Relaxed structures: Ga2O3

One point defect at a time was put into Ga2O3: Ga vacancy (6-fold site); Ga vacancy (4-fold site); O interstitial. The perfect cell has 30 atoms. Its lattice was held, and the atoms relaxed.

A neutral Ga vacancy (6-fold site) in Ga2O3 (C2/m), 30-atom cell, spin-polarized, relaxed in r2SCAN:
29
Lattice="-1.3833 3.0391 5.641 -4.7442 1.5195 -5.6388 -6.1276 -4.5586 0.0022" pbc="T T T"
Ga -9.238 -1.558 -3.798
O -7.435 -1.335 -3.225
O -3.574 1.544 -2.621
O -9.54 0.023 -2.505
Ga -7.591 0.006 -1.847
O -5.701 3.064 -1.48
O -5.725 -0.012 -1.39
O -5.759 -3.066 -1.304
Ga -4.717 -1.513 -1.158
Ga -4.689 1.524 -1.174
Ga -10.791 -0.026 -1.149
O -7.936 1.511 -0.641
O -8.255 -1.276 -0.477
O -2.145 -0.221 -0.476
O -4.229 -1.497 0.603
O -10.224 -0.024 0.59
O -4.318 1.515 0.614
O -6.46 -3.019 1.149
Ga -7.508 1.536 1.146
Ga -7.556 -1.515 1.248
Ga -1.337 -0.012 1.212
O -6.465 3.038 1.384
O -6.568 -0.005 1.6
Ga -4.616 0.017 1.765
Ga -4.567 3.055 1.842
O -2.694 0.016 2.46
O -2.746 2.85 2.462
O -4.808 1.471 3.179
Ga -2.868 1.507 3.825

A neutral Ga vacancy (6-fold site) in Ga2O3 (C2/m), 30-atom cell, spin-polarized, relaxed in PBEsol:
29
Lattice="-1.381 3.0473 5.6439 -4.758 1.5237 -5.647 -6.139 -4.571 -0.0031" pbc="T T T"
Ga -9.274 -1.55 -3.804
O -7.456 -1.328 -3.246
O -3.541 1.542 -2.612
O -9.557 0.02 -2.517
Ga -7.614 -0.008 -1.821
O -5.703 3.063 -1.48
O -5.726 -0.012 -1.398
O -5.763 -3.07 -1.337
Ga -4.738 -1.543 -1.177
Ga -10.839 0 -1.173
Ga -4.689 1.524 -1.178
O -7.961 1.519 -0.637
O -8.286 -1.262 -0.493
O -2.161 -0.242 -0.488
O -4.253 -1.506 0.605
O -10.27 -0.022 0.588
O -4.311 1.517 0.613
Ga -7.505 1.543 1.144
O -6.472 -3.039 1.209
Ga -7.566 -1.517 1.188
Ga -1.376 -0.015 1.166
O -6.47 3.058 1.404
O -6.562 -0.007 1.579
Ga -4.604 0.016 1.785
Ga -4.566 3.054 1.838
O -2.738 2.851 2.438
O -2.697 0.014 2.475
O -4.808 1.484 3.165
Ga -2.87 1.537 3.854

A neutral Ga vacancy (4-fold site) in Ga2O3 (C2/m), 30-atom cell, spin-polarized, relaxed in r2SCAN:
29
Lattice="-1.3833 3.0391 5.641 -4.7442 1.5195 -5.6388 -6.1276 -4.5586 0.0022" pbc="T T T"
O -5.124 -0.03 -4.214
Ga -9.292 -1.522 -3.893
O -7.578 -1.533 -3.088
O -9.538 0.075 -2.422
O -3.432 1.455 -2.431
Ga -7.658 -2.984 -1.806
Ga -7.627 -0.084 -1.846
O -5.728 0.01 -1.509
O -5.747 3.021 -1.362
Ga -4.756 -1.52 -1.206
Ga -10.871 -0.005 -1.154
Ga -4.732 1.508 -1.126
O -8.082 1.491 -0.712
O -1.8 0.027 -0.62
O -7.953 -1.511 -0.547
O -4.355 -1.496 0.582
O -10.461 -0.027 0.618
O -4.264 1.512 0.635
Ga -7.499 -1.488 1.204
Ga -1.373 0.003 1.152
O -6.501 -3.03 1.497
O -6.502 0.042 1.534
Ga -4.575 0.003 1.799
Ga -4.592 3.028 1.809
O -2.707 0.004 2.431
O -8.848 -1.532 2.472
O -4.752 1.52 3.202
Ga -2.871 1.552 3.857
O -7.088 -0.009 4.053

A neutral O interstitial in Ga2O3 (C2/m), 30-atom cell, relaxed in r2SCAN:
31
Lattice="-1.3833 3.0391 5.641 -4.7442 1.5195 -5.6388 -6.1276 -4.5586 0.0022" pbc="T T T"
O -5.242 -0.031 -4.122
Ga -9.435 -1.426 -3.766
O -7.521 -1.552 -3.223
O -9.484 0.051 -2.538
O -3.429 1.549 -2.336
Ga -7.634 -3.057 -1.787
Ga -7.57 0.027 -1.827
O -5.689 0.025 -1.445
O -5.728 3.064 -1.42
Ga -10.831 -0.012 -1.287
Ga -4.79 -1.533 -1.126
Ga -4.758 1.553 -1.06
O -7.765 -1.526 -0.695
O -7.883 1.547 -0.671
O -1.859 0.007 -0.603
O -9.579 -0.244 0.11
O -4.267 -1.53 0.61
O -4.312 1.562 0.701
O -10.824 -0.004 0.855
Ga -7.632 -1.481 1.123
Ga -7.583 1.492 1.12
Ga -1.386 0.019 1.159
O -6.603 -2.978 1.51
O -6.564 -0.006 1.452
Ga -4.632 0.003 1.752
Ga -4.765 2.973 1.983
O -2.735 0.025 2.442
O -8.923 -1.507 2.482
O -4.811 1.492 3.241
Ga -2.882 1.54 3.865
O -7.091 -0.04 4.191

A neutral O interstitial in Ga2O3 (C2/m), 30-atom cell, relaxed in PBEsol:
31
Lattice="-1.381 3.0473 5.6439 -4.758 1.5237 -5.647 -6.139 -4.571 -0.0031" pbc="T T T"
O -5.257 -0.028 -4.135
Ga -9.453 -1.429 -3.779
O -7.536 -1.556 -3.229
O -9.501 0.055 -2.551
O -3.438 1.559 -2.346
Ga -7.649 -3.065 -1.797
Ga -7.585 0.031 -1.837
O -5.7 0.03 -1.453
O -5.745 3.072 -1.424
Ga -10.851 -0.017 -1.295
Ga -4.807 -1.536 -1.126
Ga -4.767 1.561 -1.06
O -7.775 -1.527 -0.708
O -7.917 1.55 -0.68
O -1.879 0.01 -0.608
O -9.588 -0.286 0.101
O -4.261 -1.531 0.609
O -4.309 1.569 0.703
O -10.831 -0.006 0.842
Ga -7.648 -1.483 1.116
Ga -7.593 1.496 1.111
Ga -1.388 0.022 1.155
O -6.575 -0.006 1.449
O -6.612 -2.985 1.501
Ga -4.64 0.005 1.748
Ga -4.778 2.983 1.986
O -2.738 0.028 2.445
O -8.94 -1.512 2.481
O -4.821 1.494 3.239
Ga -2.889 1.546 3.867
O -7.1 -0.043 4.193
